Orthorhombic GdCr2Cu4Ge6 from first principles

The starting structure is that of DyCr2Mn4Ge6 (Cmm2), with Dy replaced by Gd, and Mn replaced by Cu.

Method
VASP relaxed the atoms and the lattice in PBE+U, with PBE PAW potentials (Cr_pv, Cu, Ge_d, Gd), a 520 eV cutoff, Gaussian smearing of 0.1 eV, U = 6 eV on Gd f and 6×6×3 k-points along the computed cell's own vectors. The spins are collinear and spin–orbit coupling is left out, so no moment has an orbital part. An atom's moment is the part within a sphere round it, so the atoms' moments needn't add up to the cell's. In a test, a search of spin orders like the one below ended with antiparallel spins for three in four known antiferromagnets, and with parallel ones for seven in eight ferromagnets.

Computing times, on virtual CPUs of a shared Intel Xeon server
Method | k-points | Work | Runs | Total CPU time
PBE+U (VASP) | 6×6×3 | 1 cell of 13 atoms, relaxed | 6 | 16 h
A total includes any relaxation, mostly from another method's geometry, and further runs for band edges, spin states, other properties or references, whose cells and meshes can differ.

The PBE+U formation energy is against the pure elements, each relaxed by the same method, and has no fitted corrections. In a test on known compounds, such values lay typically 0.05 eV per atom from measured enthalpies, and over 0.18 in one case of ten. It doesn't show whether the crystal is stable against other compounds.

Structure
The crystal is orthorhombic, Cmm2 (No. 35), with a = 5.168 Å, b = 9.201 Å, c = 8.311 Å. These and the sites are of the conventional cell, and the computed one has 13 atoms.

Element | Site | Position | Spin moment in PBE+U (μB)
Cr | 4c | 1/4, 1/4, 0.2471 | −0.23
Cu | 2b | 0, 1/2, 0.2610 | 0.00
Cu | 4c | 1/4, 1/4, 0.7529 | 0.00
Cu | 2b | 0, 1/2, 0.7415 | −0.01
Ge | 4e | 0, 0.3222, 0.4968 | 0.00
Ge | 4e | 0, 0.3358, 0.0072 | 0.00
Ge | 2a | 0, 0, 0.3438 | 0.00
Ge | 2a | 0, 0, 0.6510 | −0.01
Gd | 2a | 0, 0, 0.9945 | 6.92

Results
Property | Method and value
Net spin moment of the 13-atom cell | PBE+U gives 6.74 μB
Formation energy | PBE+U gives −0.092 eV/atom
Volume | PBE+U gives 15.20 Å³ per atom

In PBE+U the state given has antiparallel spins that don't cancel, and no gap or one of under 0.1 eV. Its spins started with sizes of 3 μB on Cr and 7 μB on Gd. The crystal was first relaxed from a start with the spin of Gd opposed to those of the 3d metals, and two other patterns of signs were then tried at that geometry. The first state is the one given. The nearest other had antiparallel spins that cancel, and lay 7 meV per atom of Gd above it. So small a difference leaves the true order open. The relaxation kept the symmetry of the atoms and their starting spins. Any distortions of under 0.02 Å were then averaged out.